Relaxed structures: Ge7Si7C2

One point defect at a time was put into Ge7Si7C2: Ge vacancy (site 3 of 7); Si interstitial; H interstitial. The perfect cell has 32 atoms. Its lattice was held, and the atoms relaxed.

Ge7Si7C2 (Cm), relaxed in r2SCAN:
{"group": "Cm", "cell": {"a": 24.385, "b": 3.753, "c": 6.449, "beta": 95.05}, "sites": [["C", "2a", 0.0681, 0.5, 0.2023], ["C", "2a", 0.2128, 0.5, 0.8969], ["Ge", "2a", 0.092, 0, 0.0532], ["Ge", "2a", 0.2188, 0, 0.407], ["Ge", "2a", 0.317, 0, 0.4399], ["Ge", "2a", 0.3377, 0, 0.8027], ["Ge", "2a", 0.3449, 0.5, 0.2545], ["Ge", "2a", 0.4383, 0, 0.8352], ["Ge", "2a", 0.445, 0.5, 0.2974], ["Si", "2a", 0.0594, 0, 0.6802], ["Si", "2a", 0.0911, 0.5, 0.5035], ["Si", "2a", 0.1875, 0.5, 0.5947], ["Si", "2a", 0.1904, 0, 0.0327], ["Si", "2a", 0.2927, 0.5, 0.927], ["Si", "2a", 0.4647, 0.5, 0.6554], ["Si", "2a", 0.4889, 0, 0.1674]]}

Ge7Si7C2 (started in Cm), relaxed in PBEsol (doubtful: it relaxed to a cell whose proportions differ from the given one's by over 8%):
32
Lattice="-0.5593 3.7385 6.4052 0.5593 3.7385 -6.4052 -12.1641 -1.8693 -0.0123" pbc="T T T"
Ge -3.349 3.739 -4.792
Ge -0.934 3.739 -4.516
Ge -6.504 1.869 -3.813
Ge -4.121 1.869 -3.582
Si -9.67 3.739 -3.194
Si -7.378 3.739 -2.602
Si -0.684 3.739 -2.212
Si -10.55 1.869 -2.058
Ge -3.843 1.869 -1.246
Ge -3.843 5.607 -1.246
Ge -1.412 1.869 -1.039
Ge -1.412 5.608 -1.039
C -6.954 0 -0.669
C -6.954 3.739 -0.669
Si -5.034 -0.001 -0.474
Si -5.034 3.738 -0.474
Si -7.547 1.87 0.184
Si -7.547 5.608 0.184
Ge -9.951 1.869 0.339
Ge -9.951 5.608 0.339
Si -0.331 1.869 1.077
Si -0.331 5.608 1.077
C -10.592 0 1.282
C -10.592 3.738 1.282
Ge -3.908 3.739 1.613
Ge -1.494 3.739 1.89
Ge -7.063 1.869 2.592
Ge -4.68 1.869 2.824
Si -10.23 3.739 3.211
Si -7.938 3.739 3.803
Si -1.243 3.739 4.193
Si -11.109 1.869 4.348

A neutral Si interstitial in Ge7Si7C2 (Cm), 32-atom cell, relaxed in r2SCAN:
33
Lattice="-0.5674 3.7527 6.424 0.5674 3.7527 -6.424 -12.1926 -1.8763 0.0006" pbc="T T T"
Ge -3.406 3.724 -4.842
Ge -1.007 3.675 -4.604
Ge -6.559 1.885 -3.823
Ge -4.212 1.941 -3.547
Si -9.888 3.669 -3.47
Si -7.65 3.808 -3.08
Si -0.676 3.731 -2.31
Si -10.574 1.8 -2.175
Ge -3.683 5.759 -1.338
Ge -1.533 1.904 -1.157
Ge -3.957 2.024 -1.214
Ge -1.292 5.661 -1.17
Si -7.549 3.406 -0.882
C -6.954 -0.053 -0.748
Si -5.011 0.043 -0.541
Si -4.713 4.025 -0.227
C -6.418 4.507 -0.102
Si -7.723 1.44 0.194
Ge -10.093 1.669 0.246
Ge -9.913 5.508 0.207
Si -7.478 5.889 0.225
Si -0.523 1.799 0.944
Si -0.34 5.593 0.989
C -10.849 -0.133 1.085
C -10.625 3.686 1.192
Ge -1.4 3.731 1.923
Ge -3.766 3.811 1.854
Ge -7.075 1.912 2.476
Ge -4.706 1.854 2.785
Si -10.252 3.692 3.119
Si -7.992 3.735 3.731
Si -1.127 3.821 4.204
Si -11.057 1.808 4.257

A neutral Si interstitial in Ge7Si7C2 (Cm), 32-atom cell, relaxed in PBEsol (doubtful: it relaxed to a cell whose proportions differ from the given one's by over 8%):
33
Lattice="-0.5593 3.7385 6.4052 0.5593 3.7385 -6.4052 -12.1641 -1.8693 -0.0123" pbc="T T T"
Ge -3.403 3.686 -4.874
Ge -1.01 3.624 -4.618
Ge -6.544 1.895 -3.8
Ge -4.193 1.928 -3.532
Si -9.862 3.64 -3.472
Si -7.617 3.848 -3.097
Si -0.669 3.715 -2.324
Si -10.534 1.781 -2.168
Ge -3.67 5.722 -1.344
Ge -3.978 2.025 -1.187
Ge -1.277 5.638 -1.171
Ge -1.554 1.926 -1.132
Si -7.637 3.452 -0.879
C -6.949 -0.049 -0.78
Si -5.024 0.025 -0.579
Si -4.747 4.022 -0.215
C -6.452 4.482 -0.028
Si -7.704 1.445 0.154
Ge -9.889 5.482 0.211
Si -7.486 5.906 0.231
Ge -10.071 1.647 0.256
Si -0.503 1.767 0.948
Si -0.299 5.548 0.976
C -10.809 -0.166 1.071
C -10.567 3.656 1.175
Ge -3.72 3.797 1.84
Ge -1.358 3.702 1.925
Ge -7.028 1.954 2.411
Ge -4.665 1.832 2.755
Si -10.225 3.662 3.095
Si -7.975 3.728 3.71
Si -11.018 1.783 4.245
Si -1.121 3.836 4.213

A neutral H interstitial in Ge7Si7C2 (Cm), 32-atom cell, spin-polarized, relaxed in r2SCAN:
33
Lattice="-0.5674 3.7527 6.424 0.5674 3.7527 -6.424 -12.1926 -1.8763 0.0006" pbc="T T T"
Ge -3.357 3.781 -4.773
Ge -0.924 3.816 -4.506
Ge -6.561 1.879 -3.811
Ge -4.182 1.917 -3.587
Si -9.714 3.869 -3.136
Si -7.4 3.763 -2.597
Si -0.675 3.795 -2.207
Si -10.573 1.949 -2.051
Ge -3.835 1.858 -1.265
Ge -3.864 5.632 -1.249
Ge -1.413 1.935 -1.03
Ge -1.435 5.65 -1.033
C -6.967 0.002 -0.655
C -6.892 3.687 -0.666
Si -4.977 3.721 -0.471
Si -5.029 -0.001 -0.448
Ge -9.835 5.095 0.129
Si -7.561 1.869 0.21
Si -7.515 5.511 0.19
Ge -9.986 1.967 0.365
H -10.234 -0.474 0.87
Si -0.431 2.01 1.123
Si -0.4 5.656 1.101
C -10.671 3.678 1.311
C -10.734 0.363 1.41
Ge -3.985 3.79 1.664
Ge -1.594 3.834 1.973
Ge -7.086 1.878 2.622
Ge -4.712 1.894 2.846
Si -10.258 3.79 3.269
Si -7.958 3.75 3.832
Si -1.278 3.793 4.266
Si -11.188 1.914 4.396

A neutral H interstitial in Ge7Si7C2 (Cm), 32-atom cell, spin-polarized, relaxed in PBEsol (doubtful: it relaxed to a cell whose proportions differ from the given one's by over 8%):
33
Lattice="-0.5593 3.7385 6.4052 0.5593 3.7385 -6.4052 -12.1641 -1.8693 -0.0123" pbc="T T T"
Ge -3.345 3.753 -4.776
Ge -0.919 3.8 -4.505
Ge -6.565 1.881 -3.814
Ge -4.181 1.907 -3.561
Si -9.698 3.866 -3.13
Si -7.397 3.754 -2.576
Si -0.694 3.784 -2.203
Si -10.56 1.956 -2.052
Ge -3.833 1.845 -1.232
Ge -3.865 5.613 -1.231
Ge -1.416 1.928 -1.012
Ge -1.441 5.624 -0.999
C -6.985 0.004 -0.651
C -6.904 3.665 -0.661
Si -5.001 3.711 -0.477
Si -5.061 -0.003 -0.448
Ge -9.791 5.043 0.071
Si -7.533 1.867 0.179
Si -7.474 5.519 0.154
Ge -9.947 1.961 0.352
H -10.141 -0.488 0.851
Si -0.383 1.988 1.117
Si -0.366 5.628 1.116
C -10.62 3.672 1.294
C -10.668 0.35 1.392
Ge -3.967 3.776 1.638
Ge -1.579 3.804 1.952
Ge -7.072 1.873 2.604
Ge -4.691 1.884 2.838
Si -10.236 3.793 3.236
Si -7.946 3.74 3.822
Si -1.306 3.77 4.249
Si -11.189 1.935 4.357
